CoNi2RhAl4 (Imma)

CoNi2RhAl4 was modelled from CoNi2CuAl4 (Pmmm; itself made from NiAl by substitution) by replacing Cu by Rh, then rearranging the Ni and Rh atoms into a pattern of space group Imma.

Method
VASP relaxed the cell in PBEsol, with PBE PAW potentials (Al, Co, Ni, Rh_pv), a 450 eV cutoff, Gaussian smearing of 0.1 eV. A copy was also relaxed with the machine-learned potential PET-OMat-S.

Computing times, on virtual CPUs of a shared server
Method | k-points | One run
PBEsol (VASP) | 7×7×7 | 2.7 min on 16 CPUs
PET-OMat-S | n/a | under 1 s on 1 CPU
One run is the wall time to compute the 16-atom cell from scratch, at fixed geometry with those k-points, plus any analysis of its bands, orbitals and charges, which differs between methods.

Bulk CoNi2RhAl4 (Imma order) was computed with parallel spins. At its relaxed geometry under PBEsol, one antiparallel start ends within 15 meV per magnetic atom, so the true order is left open.

Structure
The crystal is orthorhombic (Imma). Its primitive cell in POSCAR format:
CoNi2RhAl4
1.0
0 0 -5.7518
0.0076 -5.7928 -2.8759
-5.7928 0.0076 2.8759
Al Co Ni Rh
8 2 4 2
Direct
0.2439 0.7542 0.7582
0.7601 0.7542 0.7582
0 0.7543 0.2543
0.5 0.7543 0.2543
0.5 0.2581 0.7581
0 0.2581 0.7581
0.2399 0.2582 0.2542
0.7561 0.2582 0.2542
0.2512 0.505 0.0073
0.7488 0.5073 0.005
0 0.0062 0.0062
0.7455 0.0107 0.5017
0.2545 0.0017 0.5107
0 0.5062 0.5062
0.5 0.0062 0.0062
0.5 0.5062 0.5062

Properties
Formation energy (eV/atom): PBEsol gives −0.736, PET-OMat-S gives −0.715
Spin moment per atom (μB): PBEsol gives 0.06
Volume per atom (Å³): PBEsol gives 12.06, PET-OMat-S gives 12.40
Bulk modulus (GPa): PET-OMat-S gives 166

It has no band gap in PBEsol, and the states at the Fermi level are mainly Ni d and Co d.

Stability
At 0 K, PET-OMat-S finds no imaginary vibration at the zone centre. In PBEsol another ordering, of space group Pmmm, lies 11 meV/atom lower.